Crystal record: Cs2SrH4 (I4/mmm)

This crystal was built from Cs2CaH4 (I4/mmm) by replacing Ca by Sr.

How was it computed?
r2SCAN: meta-GGA DFT (our DFT code), gave the structure
HSE06: hybrid DFT (VASP), at the r2SCAN geometry
PBEsol: plane-wave DFT (our DFT code), relaxed for itself
PET-MAD-S 1.6+D3(BJ): machine-learned potential, relaxed for itself

Computing times, on virtual CPUs of a shared AMD EPYC server
Method | k-points | One run
r2SCAN (our DFT code) | 6×6×6 | 24 s on 1 CPU
PBEsol (our DFT code) | 6×6×6 | 16 s on 1 CPU
TPSS (VASP) | 6×6×6 | not given
OFR2 (VASP) | 6×6×6 | not given
HSE06 (VASP) | 3×3×3 | not given
DD-r2SCANH (VASP) | 3×3×3 | not given
PET-MAD-S 1.6+D3(BJ) | n/a | under 1 s on 1 CPU
One run is the wall time to compute the 7-atom cell from scratch, at fixed geometry with those k-points, plus any analysis of its bands, orbitals and charges, which differs between methods. One run of DD-r2SCANH (VASP) leaves out the run for its permittivity.

Where are the atoms?
The crystal is tetragonal (I4/mmm). Its primitive cell in POSCAR format:
Cs2SrH4
1.0
0 -4.8217 0
-4.8217 0 0
2.4109 -2.4109 -7.8996
H Sr Cs
4 1 2
Direct
0.5 0 0
0 0.5 0
0.1568 0.8432 0.6864
0.8432 0.1568 0.3136
0 0 0
0.3521 0.6479 0.2958
0.6479 0.3521 0.7042

Sr has 6 H at 2.41 to 2.48 Å.

What is known of its stability?
At 0 K, r2SCAN finds no imaginary vibration at the zone centre.

What does the calculation predict?
Band gap (eV): r2SCAN gives 3.27, HSE06 gives 3.86, PBEsol gives 2.62
Formation energy (eV/atom): r2SCAN gives −0.421, PBEsol gives −0.342, PET-MAD-S 1.6+D3(BJ) gives −0.428
Volume per atom (Å³): r2SCAN gives 26.24, PBEsol gives 25.02, PET-MAD-S 1.6+D3(BJ) gives 25.69
Mean static permittivity: r2SCAN gives 10.2, PBEsol gives 12.7
Bulk modulus (GPa): PBEsol gives 16, PET-MAD-S 1.6+D3(BJ) gives 15
Harmonic-mean electron mass (m_e): r2SCAN gives 0.721, PBEsol gives 0.682

In r2SCAN the gap is direct; the valence edge is mainly H s. The hybrid DD-r2SCANH in the program VASP disagrees on the band gap, giving 5.41 eV. The cohesive energies that follow leave out zero-point motion and spin-orbit coupling. Auxiliary-field quantum Monte Carlo (AFQMC, in our DFT code with VASP) gives a cohesive energy of 2.21 ± 0.05 eV/atom at the r2SCAN geometry, while PBEsol gives 2.14, r2SCAN gives 2.20, Hartree-Fock gives 1.58 and the RPA on Hartree-Fock's orbitals gives 2.10.